ZrTiMoO6 (Cm)

ZrTiMoO6 was derived from Zr2MoO6 (P-1) by replacing 50% of the Zr by Hf in an ordered pattern, then replacing Hf by Ti.

r2SCAN: meta-GGA DFT (VASP), gave the structure
PET-OMat-S: machine-learned potential, relaxed for itself

Computing times, on virtual CPUs of a shared AMD EPYC server
Method | k-points | One run
r2SCAN (VASP) | 9×8×9 | not given
rMS-RPBEl (VASP) | 9×8×9 | not given
HSE06 (VASP) | 5×4×5 | not given
PET-OMat-S | n/a | under 1 s on 1 CPU
PBEsol+DMFT (w2dynamics) | 12×10×12 | 32 min on 8 CPUs
One run is the wall time to compute the 9-atom cell from scratch, at fixed geometry with those k-points, plus any analysis of its bands, orbitals and charges, which differs between methods. DMFT's k-points and times are for primitive cells, which can have fewer atoms, and one run covers its bands and all the iterations of its loop.

r2SCAN often misses the gap of magnetic compounds like this one. The spins were started parallel, and another order may lie lower.

The crystal is monoclinic (Cm). Its primitive cell in POSCAR format:
ZrTiMoO6
1.0
3.2421 -0.0065 0.0241
0.008 4.0223 0.0037
1.5703 1.9456 7.3583
O Ti Zr Mo
6 1 1 1
Direct
0.1036 0.7981 0.7929
0.8937 0.2127 0.2125
0.2726 0.7534 0.4547
0.7362 0.2445 0.5276
0.4382 0.7154 0.1235
0.5556 0.2652 0.8888
0.3289 0.3405 0.3422
0.6755 0.6734 0.649
0.9956 0.9969 0.0088

Zr has 7 O at 2.09 to 2.24 Å; Ti has 7 O at 1.94 to 2.30 Å; Mo has 6 O at 1.96 to 2.04 Å.

At 0 K, PET-OMat-S finds it unstable against strain.

Formation energy (eV/atom): r2SCAN gives −2.963
Spin moment per atom (μB): r2SCAN gives 0.22
Volume per atom (Å³): r2SCAN gives 10.64, PET-OMat-S gives 11.01

It has no band gap in r2SCAN. Dynamical mean-field theory (PBEsol+DMFT in w2dynamics; U = 3.7 eV and J = 0.53 eV on Mo d; U = 4.6 eV and J = 0.57 eV on Ti d; a static U of 8 eV on O p) describes the paramagnet at 600 K. Such results depend on U and J, and some true Mott insulators stay metals. The paramagnet is a bad metal, in which d electrons of Mo scatter too strongly to form quasiparticles, so it has no mass enhancement. It has unscreened d moments of up to 1.7 μB.